Relaxed structures: ScSn3Si4

Biaxial strain was applied to ScSn3Si4 in the (001) plane. Positive strain is tensile. The atoms and the rest of the lattice relaxed, so that the only stress is the imposed one.

ScSn3Si4 (Pm-3m), -1.5% biaxial strain in the (001) plane, relaxed in PBE (Quantum ESPRESSO):
{"group": "P4/mmm", "cell": {"a": 5.546, "c": 5.662}, "sites": [["Sc", "1a", 0, 0, 0], ["Si", "1b", 0, 0, 0.5], ["Si", "1d", 0.5, 0.5, 0.5], ["Si", "2f", 0, 0.5, 0], ["Sn", "1c", 0.5, 0.5, 0], ["Sn", "2e", 0, 0.5, 0.5]]}

ScSn3Si4 (Pm-3m), -0.75% biaxial strain in the (001) plane, relaxed in PBE (Quantum ESPRESSO):
{"group": "P4/mmm", "cell": {"a": 5.588, "c": 5.648}, "sites": [["Sc", "1a", 0, 0, 0], ["Si", "1b", 0, 0, 0.5], ["Si", "1d", 0.5, 0.5, 0.5], ["Si", "2f", 0, 0.5, 0], ["Sn", "1c", 0.5, 0.5, 0], ["Sn", "2e", 0, 0.5, 0.5]]}

ScSn3Si4 (Pm-3m), +0.75% biaxial strain in the (001) plane, relaxed in PBE (Quantum ESPRESSO):
{"group": "P4/mmm", "cell": {"a": 5.672, "c": 5.61}, "sites": [["Sc", "1a", 0, 0, 0], ["Si", "1b", 0, 0, 0.5], ["Si", "1d", 0.5, 0.5, 0.5], ["Si", "2f", 0, 0.5, 0], ["Sn", "1c", 0.5, 0.5, 0], ["Sn", "2e", 0, 0.5, 0.5]]}

ScSn3Si4 (Pm-3m), +1.5% biaxial strain in the (001) plane, relaxed in PBE (Quantum ESPRESSO):
{"group": "P4/mmm", "cell": {"a": 5.715, "c": 5.591}, "sites": [["Sc", "1a", 0, 0, 0], ["Si", "1b", 0, 0, 0.5], ["Si", "1d", 0.5, 0.5, 0.5], ["Si", "2f", 0, 0.5, 0], ["Sn", "1c", 0.5, 0.5, 0], ["Sn", "2e", 0, 0.5, 0.5]]}

ScSn3Si4 (Pm-3m), +1.5% biaxial strain in the (001) plane, other dimensions held, relaxed in PBE (Quantum ESPRESSO):
{"group": "P4/mmm", "cell": {"a": 5.715, "c": 5.63}, "sites": [["Sc", "1a", 0, 0, 0], ["Si", "1b", 0, 0, 0.5], ["Si", "1d", 0.5, 0.5, 0.5], ["Si", "2f", 0, 0.5, 0], ["Sn", "1c", 0.5, 0.5, 0], ["Sn", "2e", 0, 0.5, 0.5]]}
